Tetragonal Zr2Cu2GeSiSb2 from first principles

Zr2Cu2GeSiSb2 was derived from Zr2Cu2GeSiAs2 (P-4m2) by replacing As by Sb.

Method
Structure relaxed by r2SCAN in our DFT code. Relaxed separately: PBEsol (our DFT code).

Computing times, on virtual CPUs of a shared Intel Xeon server
Method | k-points | One run
r2SCAN (our DFT code) | 10×10×4 | 3.9 min on 1 CPU
PBEsol (our DFT code) | 10×10×4 | 2.3 min on 1 CPU
OFR2 (VASP) | 10×10×4 | not given
r2SCAN+D3(BJ) (our DFT code) | 10×10×4 | 92 s on 1 CPU
HSE06 (our DFT code) | 8×8×3 | 2.4 min on 4 CPUs
MN12-SX (VASP) | 8×8×4 | not given
One run is the wall time to compute the 8-atom cell from scratch, at fixed geometry with those k-points, plus any analysis of its bands, orbitals and charges, which differs between methods. MN12-SX (VASP) takes its exact exchange from every second k-point along each axis.

The resistivity is only the part that phonons cause in a perfect, ordered crystal, by the Boltzmann equation with harmonic phonons and no thermal expansion. In tests, half of 74 compounds measured 1.1 to 2 times r2SCAN's value, or 1.2 to 2.1 times PBEsol's, in part from their defects. A quarter measured more, carbides often several times as much, and a few about a third less than was computed. The mean over directions is the inverse of the mean conductivity, and is near a polycrystal's value.

Structure
{"space_group": "P-4m2 (No. 115)", "abc_angstrom": [3.835, 3.835, 10.092], "angles": [90, 90, 90], "sites": [["Si", "1d", 0, 0, 0.5], ["Cu", "1a", 0, 0, 0], ["Cu", "1b", 0.5, 0.5, 0], ["Ge", "1c", 0.5, 0.5, 0.5], ["Sb", "2g", 0.5, 0, 0.18], ["Zr", "2g", 0, 0.5, 0.2895]]}

Stability
At 0 K, r2SCAN finds no imaginary vibration in a supercell of 256 atoms.

Properties
Method | Formation energy (eV/atom) | Volume per atom (Å³) | Resistivity from phonons at 300 K (mean over directions), in μΩ cm | Bulk modulus (GPa)
r2SCAN | −0.447 | 18.55 | 27.7 | n/a
PBEsol | −0.468 | 17.92 | 30.0 | 115

It has no band gap in r2SCAN, and the states at the Fermi level are mainly Zr d and Sb p. It has none in HSE06 or MN12-SX either.